Relaxed structures: Pt6GaGe

In Pt6GaGe, every Ga atom was replaced by Al, Si or In. Each began in the structure of Pt6GaGe, and the atoms and the lattice relaxed within its symmetry.

Pt6GaGe (I-42m), relaxed in PBEsol (our DFT code):
{"group": "I-42m", "cell": {"a": 5.484, "c": 7.916}, "sites": [["Ga", "2a", 0, 0, 0], ["Ge", "2b", 0, 0, 0.5], ["Pt", "4c", 0, 0.5, 0], ["Pt", "8i", 0.2025, 0.2025, 0.746]]}

Pt6GaGe (I-42m), relaxed in vdW-DF3-opt2 (Quantum ESPRESSO):
{"group": "I-42m", "cell": {"a": 5.522, "c": 7.965}, "sites": [["Ga", "2a", 0, 0, 0], ["Ge", "2b", 0, 0, 0.5], ["Pt", "4c", 0, 0.5, 0], ["Pt", "8i", 0.2008, 0.2008, 0.7461]]}

Pt6AlGe (I-42m), relaxed in r2SCAN (our DFT code):
{"group": "I-42m", "cell": {"a": 5.503, "c": 7.932}, "sites": [["Al", "2a", 0, 0, 0], ["Ge", "2b", 0, 0, 0.5], ["Pt", "4c", 0, 0.5, 0], ["Pt", "8i", 0.1988, 0.1988, 0.7455]]}

Pt6AlGe (I-42m), relaxed in HSE06 (our DFT code):
{"group": "I-42m", "cell": {"a": 5.49, "c": 7.904}, "sites": [["Al", "2a", 0, 0, 0], ["Ge", "2b", 0, 0, 0.5], ["Pt", "4c", 0, 0.5, 0], ["Pt", "8i", 0.199, 0.199, 0.7454]]}

Pt6InGe (I-42m), relaxed in vdW-DF3-opt2 (Quantum ESPRESSO):
{"group": "I-42m", "cell": {"a": 5.615, "c": 8.029}, "sites": [["Ge", "2b", 0, 0, 0.5], ["In", "2a", 0, 0, 0], ["Pt", "4c", 0, 0.5, 0], ["Pt", "8i", 0.216, 0.216, 0.7371]]}

Pt6InGe (I-42m), relaxed in r2SCAN (our DFT code):
{"group": "I-42m", "cell": {"a": 5.615, "c": 8.013}, "sites": [["Ge", "2b", 0, 0, 0.5], ["In", "2a", 0, 0, 0], ["Pt", "4c", 0, 0.5, 0], ["Pt", "8i", 0.2139, 0.2139, 0.7353]]}

Pt6InGe (I-42m), relaxed in HSE06 (our DFT code):
{"group": "I-42m", "cell": {"a": 5.598, "c": 7.994}, "sites": [["Ge", "2b", 0, 0, 0.5], ["In", "2a", 0, 0, 0], ["Pt", "4c", 0, 0.5, 0], ["Pt", "8i", 0.2135, 0.2135, 0.7357]]}
